Hexagonal BaScBO3F2 from first principles

This crystal was modelled from BaAlBO3F2 (P-62c) by replacing Al by Sc.

How was it computed?
Structure relaxed by PBEsol in a DFT program. Also run on that structure: the hybrid PBEsol0. Relaxed separately: the machine-learned potential SevenNet-0 and r2SCAN.

Computing times, on virtual CPUs of a shared Intel Xeon (Granite Rapids) server
Method | k-points | One run
PBEsol | 6×6×3 | 28 s on 1 CPU
r2SCAN | 6×6×3 | 37 s on 1 CPU
PBEsol0 | 3×3×2 | 98 s on 1 CPU
SevenNet-0 | n/a | under 1 s on 1 CPU
One run is the wall time to compute the 16-atom cell from scratch, at fixed geometry with those k-points, plus any analysis of its bands, orbitals and charges, which differs between methods.

A machine-learned potential finds that this structure, once disturbed, distorts and gains at least 14 meV per atom.

Where are the atoms?
{"space_group": "P-62c (No. 190)", "abc_angstrom": [4.966, 4.966, 9.541], "angles": [90, 90, 120], "sites": [["B", "2d", 0.6667, 0.3333, 0.25], ["O", "6h", 0.3639, 0.0906, 0.25], ["F", "4f", 0.3333, 0.6667, 0.0397], ["Sc", "2c", 0.3333, 0.6667, 0.25], ["Ba", "2a", 0, 0, 0]]}

Sc has 2 F at 2.01 and 3 O at 2.03 Å; B has 3 O at 1.38 Å.

What does the calculation predict?
Property | PBEsol | PBEsol0 | SevenNet-0 | r2SCAN
Band gap (eV) | 5.11 | 7.85 | n/a | 5.61
Formation energy (eV/atom) | −3.343 | n/a | −3.324 | −3.572
Volume per atom (Å³) | 12.73 | n/a | 13.58 | 12.99
Bulk modulus (GPa) | 68 | n/a | 55 | 69
Harmonic-mean electron mass (m_e) | 1.912 | n/a | n/a | 2.036
Harmonic-mean hole mass (m_e) | 4.07 | n/a | n/a | 4.31

In PBEsol the gap is indirect; the valence edge is mainly O p; the conduction edge is mainly Sc d.

What is known of its stability?
At 0 K, PBEsol finds no imaginary vibration at the zone centre, though SevenNet-0 finds it unstable, with imaginary vibration in a supercell of 64 atoms (down to 96i cm⁻¹).